Crystal record: SnNi2S3 (P-3m1)

SnNi2S3 was built from SnNi2Se3 (P-3m1) by replacing Se by S.

The DFT code relaxed the cell in PBEsol, with the DFT code's soft PAW datasets, plane waves to 420 eV, Gaussian smearing of 0.1 eV. A copy was also relaxed with the machine-learned potential SevenNet-l3i5 and r2SCAN.

Computing times, on virtual CPUs of a shared AMD EPYC server
Method | k-points | One run
PBEsol | 5×5×6 | 52 s on 1 CPU
r2SCAN | 5×5×6 | 74 s on 1 CPU
HSE06 | 5×5×6 | 3.2 min on 12 CPUs
HSE12s | 5×5×6 | 2.6 min on 12 CPUs
SevenNet-l3i5 | n/a | under 1 s on 1 CPU
PBEsol+DMFT (w2dynamics) | 8×6×6 | not given
One run is the wall time to compute the 12-atom cell from scratch, at fixed geometry with those k-points, plus any analysis of its bands, orbitals and charges, which differs between methods. DMFT's k-points and times are for primitive cells, which can have fewer atoms, and one run covers its bands and all the iterations of its loop.

The formation energy's elemental references include the S8 molecule. The density of states is a broadened average over interpolated bands, and can be 20% or more from the value at the Fermi level itself. The spins were started parallel, and another order may lie lower. A review of the runs doubts the band gap from HSE06 and HSE12s, as this method may have relaxed the cell to another structure than the given one.

The crystal is trigonal (P-3m1). Its primitive cell in POSCAR format:
SnNi2S3
1.0
6.7593 0 0
-3.3796 5.8537 0
0 0 4.9684
Ni S Sn
4 6 2
Direct
0 0 0
0.5 0.5 0
0.5 0 0
0 0.5 0
0.3446 0.1723 0.7758
0.6554 0.8277 0.2242
0.8277 0.1723 0.7758
0.1723 0.8277 0.2242
0.8277 0.6554 0.7758
0.1723 0.3446 0.2242
0.6667 0.3333 0.3727
0.3333 0.6667 0.6273

Property | PBEsol | SevenNet-l3i5 | r2SCAN
Formation energy (eV/atom) | −0.431 | −0.347 | n/a
Spin moment per atom (μB) | 0.04 | n/a | 0.15
Volume per atom (Å³) | 16.38 | 18.01 | n/a
Bulk modulus (GPa) | 70 | 57 | n/a
Density of states within 0.4 eV of E_F (states/eV per atom) | 0.56 | n/a | 0.32
Shear modulus (GPa) | 31 | 15 | n/a

It has no band gap in PBEsol, and the states at the Fermi level are mainly Ni d and S p. With 7×7×8 k-points in place of 5×5×6, PBEsol gives a spin moment per atom of 0.00 μB. Dynamical mean-field theory (PBEsol+DMFT in w2dynamics; U = 8.5 eV and J = 0.93 eV on Ni d; a static U of 3 eV on S p) describes the paramagnet at 600 K. Such results depend on U and J, and some true Mott insulators stay metals. The paramagnet is a Fermi liquid. It has a mass enhancement of 1.5 and no large unscreened d moment.

At 0 K, PBEsol finds no imaginary vibration at the zone centre.